Relaxed structures: K2NaInBr4

In K2NaInBr4, every K atom was replaced by Rb, Ag or Cs. Each began in the structure of K2NaInBr4, and the atoms and the lattice relaxed within its symmetry.

Rb2NaInBr4 (P2/m), relaxed in HSE06:
{"group": "P2/m", "cell": {"a": 8.146, "b": 4.723, "c": 8.229, "beta": 109.22}, "sites": [["Br", "2m", 0.276, 0, 0.7705], ["Br", "2n", 0.2708, 0.5, 0.2399], ["In", "1g", 0.5, 0, 0.5], ["Na", "1e", 0.5, 0.5, 0], ["Rb", "1a", 0, 0, 0], ["Rb", "1f", 0, 0.5, 0.5]]}

Rb2NaInBr4 (P2/m), relaxed in PBEsol:
{"group": "P2/m", "cell": {"a": 7.973, "b": 4.625, "c": 8.081, "beta": 109.25}, "sites": [["Br", "2m", 0.2779, 0, 0.7705], ["Br", "2n", 0.2719, 0.5, 0.2425], ["In", "1g", 0.5, 0, 0.5], ["Na", "1e", 0.5, 0.5, 0], ["Rb", "1a", 0, 0, 0], ["Rb", "1f", 0, 0.5, 0.5]]}

Ag2NaInBr4 (P2/m), unstable to distortion according to a learned potential, relaxed in PBEsol:
{"group": "P2/m", "cell": {"a": 7.263, "b": 4.19, "c": 7.344, "beta": 109.46}, "sites": [["Ag", "1a", 0, 0, 0], ["Ag", "1f", 0, 0.5, 0.5], ["Br", "2m", 0.2225, 0, 0.7486], ["Br", "2n", 0.2162, 0.5, 0.2282], ["In", "1g", 0.5, 0, 0.5], ["Na", "1e", 0.5, 0.5, 0]]}

Ag2NaInBr4 (P2/m), unstable to distortion according to a learned potential, relaxed in r2SCAN:
{"group": "P2/m", "cell": {"a": 7.386, "b": 4.238, "c": 7.494, "beta": 109.42}, "sites": [["Ag", "1a", 0, 0, 0], ["Ag", "1f", 0, 0.5, 0.5], ["Br", "2m", 0.227, 0, 0.7512], ["Br", "2n", 0.2211, 0.5, 0.2251], ["In", "1g", 0.5, 0, 0.5], ["Na", "1e", 0.5, 0.5, 0]]}

Cs2NaInBr4 (P2/m), relaxed in HSE06:
{"group": "P2/m", "cell": {"a": 8.404, "b": 4.841, "c": 8.411, "beta": 109.02}, "sites": [["Br", "2m", 0.2262, 0, 0.7115], ["Br", "2n", 0.2445, 0.5, 0.2858], ["Cs", "1a", 0, 0, 0], ["Cs", "1e", 0.5, 0.5, 0], ["In", "1g", 0.5, 0, 0.5], ["Na", "1f", 0, 0.5, 0.5]]}

Cs2NaInBr4 (P2/m), relaxed in PBEsol:
{"group": "P2/m", "cell": {"a": 8.219, "b": 4.726, "c": 8.244, "beta": 109.05}, "sites": [["Br", "2m", 0.2909, 0, 0.7741], ["Br", "2n", 0.2868, 0.5, 0.2475], ["Cs", "1a", 0, 0, 0], ["Cs", "1f", 0, 0.5, 0.5], ["In", "1g", 0.5, 0, 0.5], ["Na", "1e", 0.5, 0.5, 0]]}

Ag2NaInBr4 (P2/m), held on the lattice of K2NaInBr4, relaxed in HSE06:
{"group": "P2/m", "cell": {"a": 7.955, "b": 4.615, "c": 8.063, "beta": 109.28}, "sites": [["Ag", "1a", 0, 0, 0], ["Ag", "1f", 0, 0.5, 0.5], ["Br", "2m", 0.1928, 0, 0.7201], ["Br", "2n", 0.2458, 0.5, 0.1951], ["In", "1g", 0.5, 0, 0.5], ["Na", "1e", 0.5, 0.5, 0]]}

Ag2NaInBr4 (P2/m), held on the lattice of K2NaInBr4, relaxed in PBEsol:
{"group": "P2/m", "cell": {"a": 7.798, "b": 4.525, "c": 7.919, "beta": 109.3}, "sites": [["Ag", "1a", 0, 0, 0], ["Ag", "1f", 0, 0.5, 0.5], ["Br", "2m", 0.1865, 0, 0.7198], ["Br", "2n", 0.2335, 0.5, 0.1991], ["In", "1g", 0.5, 0, 0.5], ["Na", "1e", 0.5, 0.5, 0]]}

Ag2NaInBr4 (P2/m), held on the lattice of K2NaInBr4, relaxed in r2SCAN:
{"group": "P2/m", "cell": {"a": 7.867, "b": 4.569, "c": 8.024, "beta": 109.23}, "sites": [["Ag", "1a", 0, 0, 0], ["Ag", "1f", 0, 0.5, 0.5], ["Br", "2m", 0.1948, 0, 0.7242], ["Br", "2n", 0.2379, 0.5, 0.1998], ["In", "1g", 0.5, 0, 0.5], ["Na", "1e", 0.5, 0.5, 0]]}
